Relaxed structures: La2Au4Ga3Sb

One point defect at a time was put into La2Au4Ga3Sb: La vacancy; Ga-on-Au antisite (site 2 of 3); Ga interstitial. The perfect cell has 30 atoms. Its lattice was held, and the atoms relaxed.

A neutral La vacancy in La2Au4Ga3Sb (P-4m2), 30-atom cell, relaxed in r2SCAN:
29
Lattice="-4.4572 4.4572 0 -4.4572 -8.9143 0 0 0 11.0272" pbc="T T T"
Au -2.229 -2.229 0.019
Au -4.457 0 0.042
Ga -6.686 -4.457 1.31
Ga -2.238 -4.466 1.404
Ga -2.219 0.009 1.404
La -4.469 -2.256 2.628
La -4.445 2.256 2.628
Au -6.686 -4.457 3.81
Au -2.305 -0.125 3.903
Au -6.609 0.125 3.903
Ga -6.67 -6.696 5.417
Ga -6.701 -2.218 5.417
Sb -4.457 -8.901 5.455
Sb -4.458 -4.471 5.455
Ga -2.229 -2.229 5.635
Sb -4.457 0 5.633
Au -4.457 -6.686 7.132
Au -4.526 -2.312 7.196
Au -4.389 2.312 7.196
La -6.686 -4.457 8.394
La -6.677 0.013 8.394
La -2.237 -0.013 8.394
Ga -4.457 -6.686 9.641
Ga -4.439 -2.203 9.706
Ga -4.475 2.204 9.706
Au -4.434 -4.475 11.003
Au -6.703 -2.204 10.999
Au -0.024 0.018 11.003
Au -2.211 2.204 10.999

A neutral La vacancy in La2Au4Ga3Sb (P-4m2), 30-atom cell, relaxed in PBEsol:
29
Lattice="-4.4128 4.4128 0 -4.4128 -8.8257 0 0 0 10.9577" pbc="T T T"
Au -2.206 -2.206 0.032
Au -4.413 0 0.046
Ga -6.619 -4.413 1.331
Ga -2.228 -4.437 1.396
Ga -2.185 0.024 1.396
La -4.423 -2.231 2.605
La -4.402 2.231 2.605
Au -6.619 -4.413 3.81
Au -2.285 -0.114 3.877
Au -6.541 0.114 3.877
Sb -4.407 -4.414 5.42
Ga -6.619 -2.194 5.401
Sb -0.006 0.002 5.42
Ga -2.206 2.194 5.401
Ga -2.206 -2.206 5.595
Sb -4.413 0 5.593
Au -4.413 -6.619 7.065
Au -4.462 -2.281 7.151
Au -4.363 2.281 7.151
La -6.619 -4.413 8.325
La -6.61 0.01 8.349
La -2.216 -0.01 8.349
Ga -4.413 -6.619 9.555
Ga -4.395 -2.184 9.639
Ga -4.431 2.184 9.639
Au -4.424 -8.805 10.929
Au -6.599 -6.629 10.923
Au -4.402 -4.433 10.929
Au -6.64 -2.197 10.923

A neutral Ga-on-Au antisite (site 2 of 3) in La2Au4Ga3Sb (P-4m2), 30-atom cell, relaxed in r2SCAN:
{"group": "C222", "cell": {"a": 6.303, "b": 18.91, "c": 11.027}, "sites": [["Au", "2a", 0, 0, 0], ["Au", "4g", 0, 0.167, 0], ["Au", "4g", 0, 0.3348, 0], ["Au", "4k", 0.25, 0.25, 0.6502], ["Au", "8l", 0.2485, 0.417, 0.3516], ["Ga", "2b", 0, 0.5, 0], ["Ga", "2c", 0, 0.5, 0.5], ["Ga", "4h", 0, 0.1667, 0.5], ["Ga", "4k", 0.25, 0.25, 0.8774], ["Ga", "8l", 0.2488, 0.0831, 0.1248], ["La", "4k", 0.25, 0.25, 0.2356], ["La", "8l", 0.2494, 0.0829, 0.7636], ["Sb", "2d", 0, 0, 0.5], ["Sb", "4h", 0, 0.3328, 0.5]]}

A neutral Ga-on-Au antisite (site 2 of 3) in La2Au4Ga3Sb (P-4m2), 30-atom cell, relaxed in PBEsol:
{"group": "C222", "cell": {"a": 6.241, "b": 18.722, "c": 10.958}, "sites": [["Au", "2a", 0, 0, 0], ["Au", "4g", 0, 0.1669, 0], ["Au", "4g", 0, 0.3346, 0], ["Au", "4k", 0.25, 0.25, 0.6497], ["Au", "8l", 0.249, 0.4168, 0.352], ["Ga", "2b", 0, 0.5, 0], ["Ga", "2c", 0, 0.5, 0.5], ["Ga", "4h", 0, 0.1668, 0.5], ["Ga", "4k", 0.25, 0.25, 0.8765], ["Ga", "8l", 0.2486, 0.0832, 0.1255], ["La", "4k", 0.25, 0.25, 0.2354], ["La", "8l", 0.2498, 0.0829, 0.7637], ["Sb", "2d", 0, 0, 0.5], ["Sb", "4h", 0, 0.3329, 0.5]]}

A neutral Ga interstitial in La2Au4Ga3Sb (P-4m2), 30-atom cell, relaxed in r2SCAN:
31
Lattice="-4.4572 4.4572 0 -4.4572 -8.9143 0 0 0 11.0272" pbc="T T T"
Au -4.423 -4.423 0.074
Au -2.254 -2.254 0.074
Au -6.661 -2.203 0.074
Au -4.491 -0.034 0.074
Au 0 0 0.074
Au -2.229 2.229 0.074
Ga -6.665 -4.477 1.39
Ga -2.25 0.019 1.39
Ga -2.229 -4.457 1.464
La -4.338 -6.659 2.521
La -4.576 2.202 2.521
La -4.457 -2.229 2.642
Au -6.715 -4.137 3.871
Au -2.2 -0.32 3.871
Au -2.229 -4.457 3.976
Ga -2.229 2.229 4.397
Sb -4.523 -4.523 5.588
Ga -2.309 -2.309 5.588
Ga -6.605 -2.148 5.588
Sb 0 0 5.588
Sb -4.391 0.066 5.588
Ga -2.229 2.229 6.776
Au -4.457 -2.229 7.2
Au -4.137 -6.715 7.305
Au -4.777 2.258 7.305
La -2.229 -4.457 8.534
La -6.659 -4.339 8.654
La -2.255 -0.118 8.654
Ga -4.457 -2.229 9.711
Ga -4.477 -6.665 9.786
Ga -4.438 2.208 9.786

A neutral Ga interstitial in La2Au4Ga3Sb (P-4m2), 30-atom cell, relaxed in PBEsol:
31
Lattice="-4.4128 4.4128 0 -4.4128 -8.8257 0 0 0 10.9577" pbc="T T T"
Au -4.377 -4.377 0.074
Au -6.597 -2.184 0.074
Au -2.229 -2.229 0.074
Au -4.449 -0.035 0.074
Au 0 0 0.073
Au -2.206 2.206 0.074
Ga -6.597 -4.436 1.391
Ga -2.229 0.023 1.391
Ga -2.206 -4.413 1.466
La -4.297 -6.591 2.499
La -4.528 2.178 2.499
La -4.413 -2.206 2.62
Au -6.653 -4.092 3.85
Au -2.173 -0.321 3.85
Au -2.206 -4.413 3.958
Ga -2.206 2.206 4.357
Sb -4.491 -4.491 5.552
Ga -2.293 -2.293 5.552
Ga -6.533 -2.12 5.552
Sb 0 0 5.552
Sb -4.334 0.078 5.552
Ga -2.206 2.206 6.752
Au -4.413 -2.206 7.148
Au -4.092 -6.653 7.254
Au -4.734 2.24 7.254
La -2.206 -4.413 8.484
La -6.591 -4.296 8.606
La -2.235 -0.117 8.606
Ga -4.413 -2.206 9.64
Ga -4.436 -6.597 9.713
Ga -4.389 2.184 9.713
